Relaxed structures: Hg2Zn3Se4Te

One point defect at a time was put into Hg2Zn3Se4Te: Zn vacancy (next to 4 Se); Zn-on-Te antisite. The perfect cell has 40 atoms. Its lattice was held, and the atoms relaxed.

Hg2Zn3Se4Te (R3m), relaxed in r2SCAN:
{"group": "R3m", "cell": {"a": 4.208, "c": 51.933}, "sites": [["Hg", "3a", 0, 0, 0.204], ["Hg", "3a", 0, 0, 0.7994], ["Se", "3a", 0, 0, 0.2551], ["Se", "3a", 0, 0, 0.446], ["Se", "3a", 0, 0, 0.6495], ["Se", "3a", 0, 0, 0.8503], ["Te", "3a", 0, 0, 0.0476], ["Zn", "3a", 0, 0, 0.3991], ["Zn", "3a", 0, 0, 0.6021], ["Zn", "3a", 0, 0, 0.9968]]}

Hg2Zn3Se4Te (R3m), relaxed in r2SCAN+D4:
{"group": "R3m", "cell": {"a": 4.19, "c": 51.759}, "sites": [["Hg", "3a", 0, 0, 0.2005], ["Hg", "3a", 0, 0, 0.7959], ["Se", "3a", 0, 0, 0.1497], ["Se", "3a", 0, 0, 0.3505], ["Se", "3a", 0, 0, 0.5541], ["Se", "3a", 0, 0, 0.7448], ["Te", "3a", 0, 0, 0.9524], ["Zn", "3a", 0, 0, 0.0032], ["Zn", "3a", 0, 0, 0.3979], ["Zn", "3a", 0, 0, 0.6009]]}

A neutral Zn vacancy (next to 4 Se) in Hg2Zn3Se4Te (R3m), 40-atom cell, relaxed in r2SCAN:
{"group": "R3m", "cell": {"a": 8.416, "c": 51.933}, "sites": [["Hg", "3a", 0, 0, 0.2054], ["Hg", "3a", 0, 0, 0.799], ["Hg", "9b", 0.1673, 0.3346, 0.1342], ["Hg", "9b", 0.1701, 0.3401, 0.5402], ["Se", "3a", 0, 0, 0.2557], ["Se", "3a", 0, 0, 0.446], ["Se", "3a", 0, 0, 0.6473], ["Se", "3a", 0, 0, 0.8495], ["Se", "9b", 0.0017, 0.5009, 0.2559], ["Se", "9b", 0.1671, 0.3343, 0.9824], ["Se", "9b", 0.168, 0.3359, 0.7793], ["Se", "9b", 0.1681, 0.3362, 0.1842], ["Te", "3a", 0, 0, 0.0469], ["Te", "9b", 0.1667, 0.3334, 0.3804], ["Zn", "3a", 0, 0, 0.3991], ["Zn", "3a", 0, 0, 0.9949], ["Zn", "9b", 0.0129, 0.5064, 0.601], ["Zn", "9b", 0.1668, 0.3335, 0.7324], ["Zn", "9b", 0.1723, 0.3446, 0.3281]]}

A neutral Zn vacancy (next to 4 Se) in Hg2Zn3Se4Te (R3m), 40-atom cell, relaxed in PBEsol:
{"group": "R3m", "cell": {"a": 8.362, "c": 51.523}, "sites": [["Hg", "3a", 0, 0, 0.2995], ["Hg", "3a", 0, 0, 0.7053], ["Hg", "9b", 0.1674, 0.3347, 0.6341], ["Hg", "9b", 0.1694, 0.3389, 0.0401], ["Se", "3a", 0, 0, 0.1461], ["Se", "3a", 0, 0, 0.35], ["Se", "3a", 0, 0, 0.7557], ["Se", "3a", 0, 0, 0.946], ["Se", "9b", 0.0056, 0.5028, 0.7561], ["Se", "9b", 0.1672, 0.3344, 0.4824], ["Se", "9b", 0.1676, 0.3353, 0.2796], ["Se", "9b", 0.1681, 0.3362, 0.6843], ["Te", "3a", 0, 0, 0.547], ["Te", "9b", 0.167, 0.3339, 0.8802], ["Zn", "3a", 0, 0, 0.4949], ["Zn", "3a", 0, 0, 0.8989], ["Zn", "9b", 0, 0.5, 0.8992], ["Zn", "9b", 0.0139, 0.507, 0.1008], ["Zn", "9b", 0.1728, 0.3457, 0.828]]}

A neutral Zn-on-Te antisite in Hg2Zn3Se4Te (R3m), 40-atom cell, relaxed in r2SCAN:
40
Lattice="-4.2079 -7.2883 0 -8.4158 0 0 0 -4.8589 -17.3111" pbc="T T T"
Zn -10.519 -8.504 -17.156
Zn -6.323 -8.505 -17.156
Zn -4.212 -4.849 -17.156
Zn -8.419 -4.858 -17.119
Se -8.421 -9.715 -16.425
Se -4.213 -9.721 -16.449
Se -6.32 -6.069 -16.448
Se -2.104 -6.069 -16.448
Zn -8.421 -9.716 -13.964
Zn -4.213 -9.73 -13.968
Zn -6.33 -6.064 -13.968
Zn -2.097 -6.064 -13.968
Se -10.524 -10.929 -13.256
Se -6.318 -10.93 -13.256
Se -8.421 -7.287 -13.256
Se -4.213 -7.286 -13.289
Hg -8.412 -7.271 -10.581
Hg -4.215 -7.286 -10.618
Hg -2.098 -3.659 -10.58
Hg -6.332 -3.637 -10.581
Se -10.527 -8.49 -9.537
Se -6.31 -8.505 -9.54
Se -8.417 -4.856 -9.524
Se -4.219 -4.861 -9.54
Hg -10.552 -8.495 -6.897
Hg -6.302 -8.482 -6.901
Hg -4.209 -4.884 -6.901
Hg -8.425 -4.854 -6.84
Se -4.214 -2.428 -5.885
Se -10.542 -6.084 -5.774
Se -6.301 -6.076 -5.779
Se -8.429 -2.406 -5.774
Zn -4.215 -2.426 -3.465
Zn -10.563 -6.09 -3.353
Zn -6.281 -6.091 -3.357
Zn -8.422 -2.381 -3.353
Te -8.421 -7.294 -2.474
Te -6.31 -3.635 -2.474
Te -2.12 -3.634 -2.473
Zn -4.217 -7.284 -2.428

A neutral Zn-on-Te antisite in Hg2Zn3Se4Te (R3m), 40-atom cell, relaxed in PBEsol:
40
Lattice="-4.1808 -7.2414 0 -8.3616 0 0 0 -4.8276 -17.1744" pbc="T T T"
Zn -10.452 -8.45 -17.015
Zn -6.281 -8.451 -17.016
Zn -8.364 -4.829 -16.978
Zn -4.185 -4.82 -17.016
Se -8.366 -9.653 -16.297
Se -4.186 -9.658 -16.321
Se -6.276 -6.033 -16.32
Se -2.092 -6.032 -16.32
Zn -4.185 -9.67 -13.851
Zn -6.289 -6.026 -13.85
Zn -2.082 -6.025 -13.851
Zn -8.366 -9.654 -13.846
Se -4.185 -7.241 -13.181
Se -10.456 -10.86 -13.145
Se -6.277 -10.86 -13.145
Se -8.367 -7.241 -13.145
Hg -8.358 -7.219 -10.492
Hg -4.186 -7.241 -10.532
Hg -6.295 -3.616 -10.492
Hg -2.087 -3.634 -10.492
Se -10.458 -8.436 -9.467
Se -6.27 -8.447 -9.469
Se -4.193 -4.831 -9.469
Se -8.368 -4.822 -9.444
Hg -10.485 -8.439 -6.847
Hg -6.262 -8.425 -6.849
Hg -4.178 -4.851 -6.848
Hg -8.371 -4.818 -6.784
Se -4.188 -2.412 -5.853
Se -10.472 -6.045 -5.742
Se -6.261 -6.035 -5.746
Se -8.375 -2.387 -5.74
Zn -4.188 -2.41 -3.443
Zn -10.499 -6.053 -3.332
Zn -6.238 -6.053 -3.338
Zn -8.368 -2.364 -3.33
Te -8.368 -7.248 -2.458
Te -6.268 -3.612 -2.458
Te -2.107 -3.611 -2.456
Zn -4.19 -7.236 -2.392

A neutral Zn-on-Te antisite in Hg2Zn3Se4Te (R3m), 40-atom cell, relaxed in r2SCAN+D4:
40
Lattice="-4.1897 -7.2568 0 -8.3794 0 0 0 -4.8379 -17.2529" pbc="T T T"
Zn -10.474 -8.467 -17.097
Zn -6.296 -8.467 -17.096
Zn -8.385 -4.836 -17.067
Zn -4.195 -4.828 -17.097
Se -8.385 -9.673 -16.369
Se -4.196 -9.68 -16.396
Se -6.296 -6.041 -16.395
Se -2.095 -6.042 -16.395
Zn -8.385 -9.673 -13.915
Zn -4.196 -9.689 -13.923
Zn -6.304 -6.037 -13.923
Zn -2.087 -6.036 -13.923
Se -4.195 -7.254 -13.253
Se -10.479 -10.882 -13.213
Se -6.291 -10.882 -13.213
Se -8.385 -7.255 -13.213
Hg -4.197 -7.253 -10.594
Hg -8.377 -7.239 -10.549
Hg -6.308 -3.624 -10.548
Hg -2.089 -3.641 -10.548
Se -10.484 -8.453 -9.508
Se -6.281 -8.465 -9.507
Se -8.384 -4.835 -9.485
Se -4.201 -4.842 -9.508
Hg -10.507 -8.457 -6.879
Hg -6.27 -8.444 -6.878
Hg -4.189 -4.865 -6.88
Hg -8.386 -4.834 -6.815
Se -4.196 -2.418 -5.868
Se -6.271 -6.05 -5.75
Se -10.496 -6.059 -5.749
Se -8.39 -2.395 -5.75
Zn -4.195 -2.416 -3.456
Zn -10.521 -6.069 -3.335
Zn -6.249 -6.067 -3.337
Zn -8.385 -2.368 -3.335
Te -8.384 -7.265 -2.463
Te -6.281 -3.619 -2.463
Te -2.111 -3.62 -2.463
Zn -4.195 -7.254 -2.418
